Crystal record: Hf2TaNbO8 (Cmm2)

The starting structure is that of NbO2 (P4_2/mnm), with 1/2 of the Nb replaced by Hf and 1/4 of the Nb replaced by Ta in one ordered arrangement.

The geometry is from r2SCAN (our DFT code, 500 eV cutoff) under symmetry constraints. Single-point runs followed with the hybrid HSE06 (our DFT code). Values from PBEsol (our DFT code) and the machine-learned potential SevenNet-l3i5 follow a separate relaxation.

Computing times, on virtual CPUs of a shared AMD EPYC server
Method | k-points | One run
r2SCAN (our DFT code) | 7×7×5 | 1.8 min on 1 CPU
r2SCAN (VASP) | 7×7×5 | not given
PBEsol (our DFT code) | 7×7×5 | 57 s on 1 CPU
r2SCAN (our DFT code, second run) | 7×7×5 | 78 s on 1 CPU
HSE06 (our DFT code) | 7×7×5 | 3.1 min on 6 CPUs
HSE12s (our DFT code) | 7×7×5 | 2.3 min on 6 CPUs
SevenNet-l3i5 | n/a | under 1 s on 1 CPU
PBEsol+DMFT (w2dynamics) | 8×8×6 | not given
One run is the wall time to compute the 12-atom cell from scratch, at fixed geometry with those k-points, plus any analysis of its bands, orbitals and charges, which differs between methods. DMFT's k-points and times are for primitive cells, which can have fewer atoms, and one run covers its bands and all the iterations of its loop.

HSE06 tends to make a metal's bands too wide and its moments too large, so a GGA is often nearer to measurement. The density of states is a broadened average over interpolated bands, and can be 20% or more from the value at the Fermi level itself.

Property | r2SCAN | HSE06 | PBEsol | SevenNet-l3i5
Formation energy (eV/atom) | −3.203 | n/a | −3.005 | −2.969
Volume per atom (Å³) | 12.23 | n/a | 12.12 | 12.53
Bulk modulus (GPa) | n/a | n/a | n/a | 214
Density of states within 0.4 eV of E_F (states/eV per atom) | 0.56 | 0.43 | 0.54 | n/a
Highest phonon at Γ (cm⁻¹) | n/a | n/a | 675 | 663

It has no band gap in r2SCAN, and the states at the Fermi level are mainly Nb d and Ta d. It has none in HSE06 or HSE12s either. Dynamical mean-field theory (PBEsol+DMFT in w2dynamics; U = 3.1 eV and J = 0.48 eV on Nb d; a static U of 8 eV on O p) describes the paramagnet at 600 K. Such results depend on U and J, and some true Mott insulators stay metals. The paramagnet is a bad metal, in which d electrons of Nb scatter too strongly to form quasiparticles, so it has no mass enhancement. It has unscreened d moments of up to 1.6 μB.

At 0 K, PBEsol finds it unstable, with imaginary vibration at the zone centre (down to 95i cm⁻¹).

The crystal is orthorhombic (Cmm2). Its primitive cell in POSCAR format:
Hf2TaNbO8
1.0
3.4159 -3.4173 0
3.4159 3.4173 0
0 0 6.2858
O Nb Hf Ta
8 1 2 1
Direct
0.3043 0.6957 0.9876
0.8021 0.8021 0.2489
0.6957 0.3043 0.9876
0.1979 0.1979 0.2489
0.3064 0.6936 0.5078
0.7961 0.7961 0.7538
0.6936 0.3064 0.5078
0.2039 0.2039 0.7538
0 0 0.9991
0.5 0.5 0.2499
0 0 0.5015
0.5 0.5 0.7532